Relaxed structures: Sc3ZnAl2

In Sc3ZnAl2, one Zn atom in 4 was replaced by Li or Ga. All runs used one cell of 24 atoms, in which the atoms and the lattice relaxed.

Sc3ZnAl2 (P4/mmm), relaxed in r2SCAN:
{"group": "P4/mmm", "cell": {"a": 3.303, "c": 10.428}, "sites": [["Al", "2h", 0.5, 0.5, 0.1714], ["Sc", "1a", 0, 0, 0], ["Sc", "2g", 0, 0, 0.3403], ["Zn", "1d", 0.5, 0.5, 0.5]]}

Sc3ZnAl2 (P4/mmm), relaxed in PBEsol:
{"group": "P4/mmm", "cell": {"a": 3.273, "c": 10.364}, "sites": [["Al", "2h", 0.5, 0.5, 0.1715], ["Sc", "1a", 0, 0, 0], ["Sc", "2g", 0, 0, 0.3406], ["Zn", "1d", 0.5, 0.5, 0.5]]}

Sc3ZnAl2 (P4/mmm), relaxed in r2SCAN+D3(BJ)-ATM+SOC:
{"group": "P4/mmm", "cell": {"a": 3.285, "c": 10.398}, "sites": [["Al", "2h", 0.5, 0.5, 0.1713], ["Sc", "1a", 0, 0, 0], ["Sc", "2g", 0, 0, 0.3403], ["Zn", "1d", 0.5, 0.5, 0.5]]}

Sc3ZnAl2 (P4/mmm), relaxed in HSE06:
{"group": "P4/mmm", "cell": {"a": 3.319, "c": 10.387}, "sites": [["Al", "2h", 0.5, 0.5, 0.1707], ["Sc", "1a", 0, 0, 0], ["Sc", "2g", 0, 0, 0.3386], ["Zn", "1d", 0.5, 0.5, 0.5]]}

Sc3ZnAl2 (P4/mmm), relaxed in HISS:
{"group": "P4/mmm", "cell": {"a": 3.316, "c": 10.339}, "sites": [["Al", "2h", 0.5, 0.5, 0.1703], ["Sc", "1a", 0, 0, 0], ["Sc", "2g", 0, 0, 0.3386], ["Zn", "1d", 0.5, 0.5, 0.5]]}

Li substituting for Zn in Sc3ZnAl2 (P4/mmm), 1 in 4, relaxed in r2SCAN:
{"group": "I4/mmm", "cell": {"a": 6.618, "c": 20.933}, "sites": [["Al", "4e", 0, 0, 0.1652], ["Al", "4e", 0, 0, 0.337], ["Al", "8g", 0, 0.5, 0.1644], ["Li", "2b", 0, 0, 0.5], ["Sc", "8f", 0.25, 0.25, 0.25], ["Sc", "16m", 0.2488, 0.2488, 0.08], ["Zn", "2a", 0, 0, 0], ["Zn", "4c", 0, 0.5, 0]]}

Li substituting for Zn in Sc3ZnAl2 (P4/mmm), 1 in 4, relaxed in PBEsol:
{"group": "I4/mmm", "cell": {"a": 6.563, "c": 20.77}, "sites": [["Al", "4e", 0, 0, 0.1651], ["Al", "4e", 0, 0, 0.3371], ["Al", "8g", 0, 0.5, 0.1644], ["Li", "2b", 0, 0, 0.5], ["Sc", "8f", 0.25, 0.25, 0.25], ["Sc", "16m", 0.2488, 0.2488, 0.0799], ["Zn", "2a", 0, 0, 0], ["Zn", "4c", 0, 0.5, 0]]}

Li substituting for Zn in Sc3ZnAl2 (P4/mmm), 1 in 4, relaxed in r2SCAN+D3(BJ)-ATM+SOC:
{"group": "I4/mmm", "cell": {"a": 6.581, "c": 20.87}, "sites": [["Al", "4e", 0, 0, 0.1651], ["Al", "4e", 0, 0, 0.337], ["Al", "8g", 0, 0.5, 0.1644], ["Li", "2b", 0, 0, 0.5], ["Sc", "8f", 0.25, 0.25, 0.25], ["Sc", "16m", 0.249, 0.249, 0.0798], ["Zn", "2a", 0, 0, 0], ["Zn", "4c", 0, 0.5, 0]]}

Li substituting for Zn in Sc3ZnAl2 (P4/mmm), 1 in 4, relaxed in HSE06:
{"group": "I4/mmm", "cell": {"a": 6.636, "c": 20.905}, "sites": [["Al", "4e", 0, 0, 0.1652], ["Al", "4e", 0, 0, 0.3365], ["Al", "8g", 0, 0.5, 0.1647], ["Li", "2b", 0, 0, 0.5], ["Sc", "8f", 0.25, 0.25, 0.25], ["Sc", "16m", 0.2496, 0.2496, 0.0805], ["Zn", "2a", 0, 0, 0], ["Zn", "4c", 0, 0.5, 0]]}

Li substituting for Zn in Sc3ZnAl2 (P4/mmm), 1 in 4, relaxed in HISS:
{"group": "I4/mmm", "cell": {"a": 6.627, "c": 20.852}, "sites": [["Al", "4e", 0, 0, 0.1654], ["Al", "4e", 0, 0, 0.3362], ["Al", "8g", 0, 0.5, 0.1649], ["Li", "2b", 0, 0, 0.5], ["Sc", "8f", 0.25, 0.25, 0.25], ["Sc", "16m", 0.2497, 0.2497, 0.0805], ["Zn", "2a", 0, 0, 0], ["Zn", "4c", 0, 0.5, 0]]}

Ga substituting for Zn in Sc3ZnAl2 (P4/mmm), 1 in 4, relaxed in r2SCAN:
{"group": "I4/mmm", "cell": {"a": 6.65, "c": 20.571}, "sites": [["Al", "4e", 0, 0, 0.1647], ["Al", "4e", 0, 0, 0.3348], ["Al", "8g", 0, 0.5, 0.1645], ["Ga", "2b", 0, 0, 0.5], ["Sc", "8f", 0.25, 0.25, 0.25], ["Sc", "16m", 0.2494, 0.2494, 0.0801], ["Zn", "2a", 0, 0, 0], ["Zn", "4c", 0, 0.5, 0]]}

Ga substituting for Zn in Sc3ZnAl2 (P4/mmm), 1 in 4, relaxed in PBEsol:
{"group": "I4/mmm", "cell": {"a": 6.592, "c": 20.437}, "sites": [["Al", "4e", 0, 0, 0.1647], ["Al", "4e", 0, 0, 0.3349], ["Al", "8g", 0, 0.5, 0.1644], ["Ga", "2b", 0, 0, 0.5], ["Sc", "8f", 0.25, 0.25, 0.25], ["Sc", "16m", 0.2493, 0.2493, 0.0799], ["Zn", "2a", 0, 0, 0], ["Zn", "4c", 0, 0.5, 0]]}

Ga substituting for Zn in Sc3ZnAl2 (P4/mmm), 1 in 4, relaxed in r2SCAN+D3(BJ)-ATM+SOC:
{"group": "I4/mmm", "cell": {"a": 6.614, "c": 20.507}, "sites": [["Al", "4e", 0, 0, 0.1647], ["Al", "4e", 0, 0, 0.3348], ["Al", "8g", 0, 0.5, 0.1645], ["Ga", "2b", 0, 0, 0.5], ["Sc", "8f", 0.25, 0.25, 0.25], ["Sc", "16m", 0.2493, 0.2493, 0.0801], ["Zn", "2a", 0, 0, 0], ["Zn", "4c", 0, 0.5, 0]]}

Ga substituting for Zn in Sc3ZnAl2 (P4/mmm), 1 in 4, relaxed in HSE06:
{"group": "I4/mmm", "cell": {"a": 6.671, "c": 20.523}, "sites": [["Al", "4e", 0, 0, 0.1649], ["Al", "4e", 0, 0, 0.3344], ["Al", "8g", 0, 0.5, 0.1647], ["Ga", "2b", 0, 0, 0.5], ["Sc", "8f", 0.25, 0.25, 0.25], ["Sc", "16m", 0.2496, 0.2496, 0.0807], ["Zn", "2a", 0, 0, 0], ["Zn", "4c", 0, 0.5, 0]]}

Ga substituting for Zn in Sc3ZnAl2 (P4/mmm), 1 in 4, relaxed in HISS:
{"group": "I4/mmm", "cell": {"a": 6.664, "c": 20.433}, "sites": [["Al", "4e", 0, 0, 0.1651], ["Al", "4e", 0, 0, 0.3342], ["Al", "8g", 0, 0.5, 0.1649], ["Ga", "2b", 0, 0, 0.5], ["Sc", "8f", 0.25, 0.25, 0.25], ["Sc", "16m", 0.2496, 0.2496, 0.0808], ["Zn", "2a", 0, 0, 0], ["Zn", "4c", 0, 0.5, 0]]}
